Tetragonal Lu2Ni2In from first principles

The starting structure is Materials Project mp-1079510.

VASP relaxed the atoms and the lattice in PBE, with PBE PAW potentials (Ni_pv, In_d, Lu_3), a 520 eV cutoff, Gaussian smearing of 0.1 eV and 4×4×8 k-points along the computed cell's own vectors. The spins are collinear and spin–orbit coupling is left out, so no moment has an orbital part. An atom's moment is the part within a sphere round it, so the atoms' moments needn't add up to the cell's.

Computing times, on virtual CPUs of a shared server
Method | k-points | Work | Runs | Total CPU time
PBE (VASP) | 4×4×8 | 1 cell of 10 atoms, relaxed | 9 | 9.9 h
A total includes any relaxation, mostly from another method's geometry, and further runs for band edges, spin states, other properties or references, whose cells and meshes can differ.

The PBE formation energy is against the pure elements, each relaxed by the same method, and has no fitted corrections. In a test on known compounds, such values lay typically 0.05 eV per atom from measured enthalpies, and over 0.18 in one case of ten. It doesn't show whether the crystal is stable against other compounds.

The crystal is tetragonal (P4/mbm). Its 10-atom cell in extended XYZ format, in Å:
10
Lattice="7.3542 0 0 0 7.3542 0 0 0 3.4864" pbc="T T T"
Ni 4.573 0.895 0
Ni 2.782 6.459 0
Ni 6.459 4.573 0
Ni 0.895 2.782 0
In 3.677 3.677 0
In 0 0 0
Lu 1.264 4.941 1.743
Lu 6.09 2.413 1.743
Lu 2.413 1.264 1.743
Lu 4.941 6.09 1.743

Spin moments in μB, in the same order of atoms:
PBE: 0.00 0.00 0.00 0.00 0.00 0.00 0.00 0.00 0.00 0.00

Property | Method and value
Net spin moment of the 10-atom cell | PBE gives 0.00 μB
Formation energy | PBE gives −0.541 eV/atom
Volume | PBE gives 18.86 Å³ per atom

In PBE the state given has no atom with a moment of 0.1 μB or more, and no gap or one of under 0.1 eV. Its spins started with sizes of 1.5 μB on Ni. The crystal was first relaxed from a start with parallel spins, and two other patterns of signs were then tried at that geometry. Both ended with much the same moments as the first. An order that wasn't tried may lie lower. The relaxation kept the symmetry of the atoms and their starting spins. Any distortions of under 0.02 Å were then averaged out.